Relaxed structures: Hf3Co2Ni2Si5

One point defect at a time was put into Hf3Co2Ni2Si5: Si-on-Co antisite (next to 2 Hf and 6 Si); Hf vacancy (site 2 of 2); H interstitial. The perfect cell has 24 atoms. Its lattice was held, and the atoms relaxed.

Hf3Co2Ni2Si5 (Pmm2), relaxed in PBEsol:
{"group": "Pmm2", "cell": {"a": 3.951, "b": 8.025, "c": 5.701}, "sites": [["Co", "1a", 0, 0, 0.0039], ["Co", "1b", 0, 0.5, 0.0169], ["Hf", "1c", 0.5, 0, 0.2713], ["Hf", "2g", 0, 0.2489, 0.7463], ["Ni", "2h", 0.5, 0.2789, 0.4818], ["Si", "1c", 0.5, 0, 0.7741], ["Si", "1d", 0.5, 0.5, 0.2275], ["Si", "1d", 0.5, 0.5, 0.773], ["Si", "2g", 0, 0.2551, 0.2387]]}

A neutral Si-on-Co antisite (next to 2 Hf and 6 Si) in Hf3Co2Ni2Si5 (Pmm2), 24-atom cell, relaxed in r2SCAN:
{"group": "Amm2", "cell": {"a": 8.061, "b": 7.925, "c": 11.446}, "sites": [["Co", "2a", 0, 0, 0.0037], ["Co", "2a", 0, 0, 0.5044], ["Co", "2b", 0.5, 0, 0.4931], ["Hf", "4c", 0.2461, 0, 0.1294], ["Hf", "4c", 0.2482, 0, 0.6255], ["Hf", "4d", 0, 0.2457, 0.3753], ["Ni", "8f", 0.2659, 0.2499, 0.7581], ["Si", "2b", 0.5, 0, 0.9824], ["Si", "4c", 0.2401, 0, 0.8751], ["Si", "4c", 0.2511, 0, 0.3813], ["Si", "4d", 0, 0.2489, 0.6238], ["Si", "4e", 0.5, 0.2073, 0.3598], ["Si", "4e", 0.5, 0.2425, 0.6217]]}

A neutral Si-on-Co antisite (next to 2 Hf and 6 Si) in Hf3Co2Ni2Si5 (Pmm2), 24-atom cell, relaxed in PBEsol:
{"group": "Amm2", "cell": {"a": 8.025, "b": 7.901, "c": 11.403}, "sites": [["Co", "2a", 0, 0, 0.004], ["Co", "2a", 0, 0, 0.5043], ["Co", "2b", 0.5, 0, 0.4937], ["Hf", "4c", 0.2476, 0, 0.1292], ["Hf", "4c", 0.2481, 0, 0.6258], ["Hf", "4d", 0, 0.2458, 0.3753], ["Ni", "8f", 0.265, 0.2498, 0.7578], ["Si", "2b", 0.5, 0, 0.9813], ["Si", "4c", 0.2387, 0, 0.8749], ["Si", "4c", 0.2501, 0, 0.3815], ["Si", "4d", 0, 0.2492, 0.6244], ["Si", "4e", 0.5, 0.2085, 0.3604], ["Si", "4e", 0.5, 0.2422, 0.6212]]}

A neutral Hf vacancy (site 2 of 2) in Hf3Co2Ni2Si5 (Pmm2), 24-atom cell, spin-polarized, relaxed in r2SCAN:
23
Lattice="-3.9625 0 -5.7232 3.9625 0 -5.7232 0 -8.0613 0" pbc="T T T"
Si -0.067 -5.887 -9.987
Si -0.067 -2.174 -9.987
Si 1.981 0 -7.864
Si -1.981 0 -7.277
Si 1.981 -4.031 -7.217
Hf 0.045 -6.241 -7.057
Si -1.981 -4.031 -7.124
Hf 0.045 -1.82 -7.057
Co 0.059 -4.031 -5.697
Co 3.903 -4.031 -5.697
Co -3.229 0 -5.083
Co -0.733 0 -5.083
Si -1.981 -4.031 -4.49
Hf 1.981 0 -4.525
Si 0.067 -5.887 -4.264
Si 1.981 -4.031 -4.321
Si 0.067 -2.174 -4.264
Ni -1.981 -5.934 -3.136
Ni -1.981 -2.128 -3.136
Ni 1.981 -5.961 -2.903
Ni 1.981 -2.101 -2.903
Hf -0.045 -6.241 -1.334
Hf -0.045 -1.82 -1.334

A neutral Hf vacancy (site 2 of 2) in Hf3Co2Ni2Si5 (Pmm2), 24-atom cell, spin-polarized, relaxed in PBEsol:
23
Lattice="-3.9506 0 -5.7013 3.9506 0 -5.7013 0 -8.0248 0" pbc="T T T"
Si -0.084 -5.876 -9.937
Si -0.084 -2.149 -9.937
Ni -1.975 -5.926 -8.526
Ni -1.975 -2.099 -8.526
Si 1.975 0 -8.297
Si 1.975 -4.012 -7.209
Si -1.975 -4.012 -7.097
Si -1.975 0 -7.084
Hf 0.101 -6.248 -7.031
Hf 0.101 -1.777 -7.031
Co 0.088 -4.012 -5.692
Co 3.863 -4.012 -5.692
Co -3.219 0 -4.968
Co -0.732 0 -4.968
Si -1.975 -4.012 -4.562
Si 1.975 -4.012 -4.303
Hf 1.975 0 -4.337
Si 0.084 -5.876 -4.235
Si 0.084 -2.149 -4.235
Ni -1.975 -5.842 -3.175
Ni -1.975 -2.183 -3.175
Hf -0.101 -6.248 -1.33
Hf -0.101 -1.777 -1.33

A neutral H interstitial in Hf3Co2Ni2Si5 (Pmm2), 24-atom cell, relaxed in r2SCAN:
25
Lattice="-3.9625 0 -5.7232 3.9625 0 -5.7232 0 -8.0613 0" pbc="T T T"
Co 0 -4.031 -11.379
Si 0 -6.002 -10.13
Si 0 -2.059 -10.13
Hf 0 -6.118 -7.24
H 0 -4.031 -7.236
Hf 0 -1.943 -7.24
Si -2.051 -4.031 -7.089
Si 2.051 -4.031 -7.089
Si -1.995 0 -7.078
Si 1.995 0 -7.078
Co 0 0 -5.76
Co 0 -4.031 -5.735
Si -1.949 -4.031 -4.457
Si 1.949 -4.031 -4.457
Si 0 -5.984 -4.409
Si 0 -2.077 -4.409
Hf -1.975 0 -4.244
Hf 1.975 0 -4.244
Ni -1.973 -5.82 -3.015
Ni 1.973 -5.82 -3.015
Ni -1.973 -2.241 -3.015
Ni 1.973 -2.241 -3.015
Hf 0 -6.068 -1.501
Hf 0 -1.993 -1.501
Co 0 0 -0.03

A neutral H interstitial in Hf3Co2Ni2Si5 (Pmm2), 24-atom cell, relaxed in PBEsol:
25
Lattice="-3.9506 0 -5.7013 3.9506 0 -5.7013 0 -8.0248 0" pbc="T T T"
Co 0 -4.012 -11.34
Si 0 -5.978 -10.091
Si 0 -2.047 -10.091
Hf 0 -6.093 -7.212
H 0 -4.012 -7.238
Hf 0 -1.932 -7.212
Si -2.044 -4.012 -7.069
Si 2.044 -4.012 -7.069
Si -1.99 0 -7.048
Si 1.99 0 -7.048
Co 0 -4.012 -5.717
Co 0 0 -5.728
Si 0 -5.963 -4.393
Si -1.947 -4.012 -4.445
Si 1.947 -4.012 -4.445
Si 0 -2.061 -4.393
Hf -1.971 0 -4.215
Hf 1.971 0 -4.215
Ni -1.968 -5.796 -2.999
Ni 1.968 -5.796 -2.999
Ni -1.968 -2.229 -2.999
Ni 1.968 -2.229 -2.999
Hf 0 -6.041 -1.497
Hf 0 -1.984 -1.497
Co 0 0 -0.025
